Relaxed structures: TiZn3

In TiZn3, every Zn atom was replaced by Rh or Pd. Each began in the structure of TiZn3, and the atoms and the lattice relaxed within its symmetry.

TiZn3 (Pm-3m), relaxed in LAK (VASP):
{"group": "Pm-3m", "cell": {"a": 3.937}, "sites": [["Ti", "1a", 0, 0, 0], ["Zn", "3c", 0, 0.5, 0.5]]}

TiZn3 (Pm-3m), relaxed in PW91 (SIESTA):
{"group": "Pm-3m", "cell": {"a": 3.905}, "sites": [["Ti", "1a", 0, 0, 0], ["Zn", "3c", 0, 0.5, 0.5]]}

TiRh3 (Pm-3m), relaxed in PW91 (SIESTA):
{"group": "Pm-3m", "cell": {"a": 3.856}, "sites": [["Rh", "3c", 0, 0.5, 0.5], ["Ti", "1a", 0, 0, 0]]}

TiPd3 (Pm-3m), relaxed in LAK (VASP):
{"group": "Pm-3m", "cell": {"a": 3.979}, "sites": [["Pd", "3c", 0, 0.5, 0.5], ["Ti", "1a", 0, 0, 0]]}

TiPd3 (Pm-3m), relaxed in PW91 (SIESTA):
{"group": "Pm-3m", "cell": {"a": 3.923}, "sites": [["Pd", "3c", 0, 0.5, 0.5], ["Ti", "1a", 0, 0, 0]]}

TiPd3 (Pm-3m), held on the lattice of TiZn3, relaxed in PBEsol (VASP):
{"group": "Pm-3m", "cell": {"a": 3.856}, "sites": [["Pd", "3c", 0, 0.5, 0.5], ["Ti", "1a", 0, 0, 0]]}

TiPd3 (Pm-3m), held on the lattice of TiZn3, relaxed in LAK (VASP):
{"group": "Pm-3m", "cell": {"a": 3.937}, "sites": [["Pd", "3c", 0, 0.5, 0.5], ["Ti", "1a", 0, 0, 0]]}

TiPd3 (Pm-3m), held on the lattice of TiZn3, relaxed in PW91 (SIESTA):
{"group": "Pm-3m", "cell": {"a": 3.904}, "sites": [["Pd", "3c", 0, 0.5, 0.5], ["Ti", "1a", 0, 0, 0]]}
